Computed properties of PtIr2Au3 (P4mm)

This crystal was modelled from PtAg2Cu3 (Pmm2; itself made from Ag by substitution) by replacing Cu by Au, then replacing Ag by Ir.

The geometry is from LDA (VASP, 450 eV cutoff) under symmetry constraints. Single-point runs followed with r2SCAN (VASP). Values from the machine-learned potential PET-MAD-S 1.6 follow a separate relaxation.

Computing times, on virtual CPUs of a shared server
Method | k-points | One run
LDA (VASP) | 14×14×3 | 91 s on 1 CPU
r2SCAN (VASP) | 14×14×3 | 6.6 min on 1 CPU
PET-MAD-S 1.6 | n/a | under 1 s on 1 CPU
One run is the wall time to compute the 6-atom cell from scratch, at fixed geometry with those k-points, plus any analysis of its bands, orbitals and charges, which differs between methods.

The density of states is a broadened average over interpolated bands, and can be 20% or more from the value at the Fermi level itself.

Method | Formation energy (eV/atom) | Volume per atom (Å³) | Bulk modulus (GPa) | Density of states within 0.4 eV of E_F (states/eV per atom)
LDA | 0.076 | 15.46 | n/a | 0.67
PET-MAD-S 1.6 | 0.091 | 16.09 | 175 | n/a
r2SCAN | n/a | n/a | n/a | 0.61

It has no band gap in LDA.

At 0 K, PET-MAD-S 1.6 finds no imaginary vibration in a supercell of 24 atoms. In LDA it is unstable against its elements.

The crystal is tetragonal (P4mm). Its primitive cell in extended XYZ format, in Å:
6
Lattice="2.766 0 0 0 2.766 0 0 0 12.1282" pbc="T T T"
Au 0 0 3.897
Au 1.383 1.383 6.05
Au 0 0 8.195
Ir 0 0 0.069
Ir 1.383 1.383 1.824
Pt 1.383 1.383 10.285